Relaxed structures: RuBr3

One point defect at a time was put into RuBr3: Ru vacancy; H interstitial. The perfect cell has 24 atoms. Its lattice was held, and the atoms relaxed.

A neutral Ru vacancy in RuBr3 (P63/mcm), 24-atom cell, relaxed in PBE+D3(BJ) (VASP):
{"group": "R-3m", "cell": {"a": 11.113, "c": 17.5}, "sites": [["Br", "18h", 0.1015, 0.203, 0.2482], ["Br", "18h", 0.105, 0.2101, 0.9214], ["Br", "18h", 0.1064, 0.2127, 0.5819], ["Ru", "3b", 0, 0, 0.5], ["Ru", "6c", 0, 0, 0.1524], ["Ru", "6c", 0, 0, 0.3375]]}

A neutral H interstitial in RuBr3 (P63/mcm), 24-atom cell, relaxed in PBE+D3(BJ) (VASP):
25
Lattice="-3.2081 -5.5565 5.8332 6.4161 0 5.8332 -3.2081 5.5565 5.8332" pbc="T T T"
Ru 0.016 0.017 2.796
Br 1.041 -1.757 4.22
Br -2.204 -3.741 4.403
Br -1.939 -0.045 4.38
Br 4.382 0.061 4.403
Br 1.047 1.679 4.38
Br -2.199 3.854 4.387
Ru -3.211 -5.506 5.865
Ru 0.076 -0.086 5.892
H 0.824 -1.383 6.377
Br -0.979 1.742 7.294
Br -1.128 -1.701 7.43
Br 2.077 0.149 7.43
Ru -0.005 0.054 8.871
Br -2.081 0.055 10.24
Br 1.033 1.852 10.24
Br 1.027 -1.733 10.25
Ru -0.01 0.063 11.625
Br 2.178 -3.727 13.127
Br -1.014 -1.674 13.126
Br -4.339 0.05 13.075
Br 1.997 0.064 13.126
Br -1.018 1.808 13.125
Br 2.165 3.806 13.075
Ru -0.009 0.061 14.617
